Computed properties of Au2AlAsSe4 (I-4)

This crystal was built from Ag2GaAsSe4 (I-4) by replacing Ag by Au, then replacing Ga by Al.

How was it computed?
Structure relaxed by HSE06 in the program VASP. Also run on that structure: mBJ (VASP). Relaxed separately: r2SCAN (VASP) and the machine-learned potential PET-OMat-S.

Computing times, on virtual CPUs of a shared Intel Xeon server
Method | k-points | One run
HSE06 (VASP) | 3×3×3 | 3.7 min on 6 CPUs
r2SCAN (VASP) | 5×5×5 | 4.1 min on 1 CPU
mBJ (VASP) | 5×5×5 | 16 min on 1 CPU
HSE12s (VASP) | 3×3×3 | 3.2 min on 6 CPUs
PET-OMat-S | n/a | under 1 s on 1 CPU
One run is the wall time to compute the 8-atom cell from scratch, at fixed geometry with those k-points, plus any analysis of its bands, orbitals and charges, which differs between methods. Semilocal runs correct the energies, forces and stresses of HSE06 (VASP) for a coarse k-mesh, and a single run's time leaves them out.

A machine-learned potential finds that this structure, once disturbed, distorts and gains at least 75 meV per atom. The HSE06 k-mesh is coarse, which can put its gap about 0.05 eV off.

What does the calculation predict?
Property | HSE06 | r2SCAN | PET-OMat-S | mBJ
Band gap (eV) | 1.36 | 0.93 | n/a | 1.12
Formation energy (eV/atom) | −0.199 | −0.180 | −0.177 | n/a
Volume per atom (Å³) | 25.82 | 25.79 | 26.59 | n/a
Harmonic-mean electron mass (m_e) | n/a | n/a | n/a | 0.519
Harmonic-mean hole mass (m_e) | 0.48 | 0.46 | n/a | n/a

In HSE06 the gap is indirect.

What is known of its stability?
At 0 K, PET-OMat-S finds a vibration that is very soft or unstable.

Where are the atoms?
The crystal is tetragonal (I-4). Its primitive cell in POSCAR format:
Au2AlAsSe4
1.0
-2.9836 2.9836 5.8005
2.9836 -2.9836 5.8005
2.9836 2.9836 -5.8005
Al As Se Au
1 1 4 2
Direct
0.5 0.5 0
0.75 0.25 0.5
0.3837 0.8537 0.001
0.1463 0.1473 0.5301
0.8527 0.3827 0.999
0.6173 0.6163 0.4699
0 0 0
0.25 0.75 0.5

Al has 4 Se at 2.41 Å; As has 4 Se at 2.61 Å; Au has 4 Se at 2.61 to 2.62 Å.